Zr2Mn3Si4 (Cmce)

The starting structure is that of Hf2Ni3Si4 (Cmce), with Ni replaced by Mn, and Hf replaced by Zr.

Method
VASP relaxed the atoms and the lattice in PBE, with PBE PAW potentials (Si, Mn_pv, Zr_sv), a 520 eV cutoff, Gaussian smearing of 0.1 eV and 6×6×4 k-points along the computed cell's own vectors. The spins are collinear and spin–orbit coupling is left out, so no moment has an orbital part. An atom's moment is the part within a sphere round it, so the atoms' moments needn't add up to the cell's. In a test, such moments on V to Ni lay typically 0.2 to 0.4 μB from measured ordered moments. In a test, a search of spin orders like the one below ended with antiparallel spins for three in four known antiferromagnets, and with parallel ones for seven in eight ferromagnets.

Computing times, on virtual CPUs of a shared server
Method | k-points | Work | Runs | Total CPU time
PBE (VASP) | 6×6×4 | 1 cell of 18 atoms, relaxed | 5 | 5.8 h
A total includes any relaxation, mostly from another method's geometry, and further runs for band edges, spin states, other properties or references, whose cells and meshes can differ.

The PBE formation energy is against the pure elements, each relaxed by the same method, and has no fitted corrections. In a test on known compounds, such values lay typically 0.05 eV per atom from measured enthalpies, and over 0.18 in one case of ten. It doesn't show whether the crystal is stable against other compounds.

Results
Property | Method and value
Net spin moment of the 18-atom cell | PBE gives 4.89 μB
Formation energy | PBE gives −0.582 eV/atom
Volume | PBE gives 14.23 Å³ per atom

In PBE the state given has antiparallel spins that don't cancel, and no gap or one of under 0.1 eV. Its spins started with sizes of 4 μB on Mn. The crystal was first relaxed from a start with parallel spins, and two other patterns of signs were then tried at that geometry. The first state is the one given. The nearest other had antiparallel spins that cancel, and lay 85 meV per atom of Mn above it. An order that wasn't tried may lie lower. The relaxation kept the symmetry of the atoms and their starting spins. Any distortions of under 0.02 Å were then averaged out.

Structure
The crystal is orthorhombic (Cmce). Its 18-atom cell in POSCAR format:
Zr2Mn3Si4
1.0
2.631 -7.0823 0
2.631 7.0823 0
0 0 6.8719
Si Mn Zr
8 6 4
Direct
0.3249 0.6751 0.522
0.6751 0.3249 0.478
0.1751 0.8249 0.022
0.8249 0.1751 0.978
0.311 0.189 0.75
0.189 0.311 0.25
0.811 0.689 0.75
0.689 0.811 0.25
0.9805 0.5195 0.75
0.5195 0.9805 0.25
0.5 0.5 0.5
0 0 0
0.0195 0.4805 0.25
0.4805 0.0195 0.75
0.3941 0.6059 0.8988
0.6059 0.3941 0.1012
0.1059 0.8941 0.3988
0.8941 0.1059 0.6012

Spin moments in μB, in the same order of atoms:
PBE: −0.04 −0.04 −0.04 −0.04 0.00 0.00 0.00 0.00 1.78 1.78 −0.86 −0.86 1.78 1.78 −0.06 −0.06 −0.06 −0.06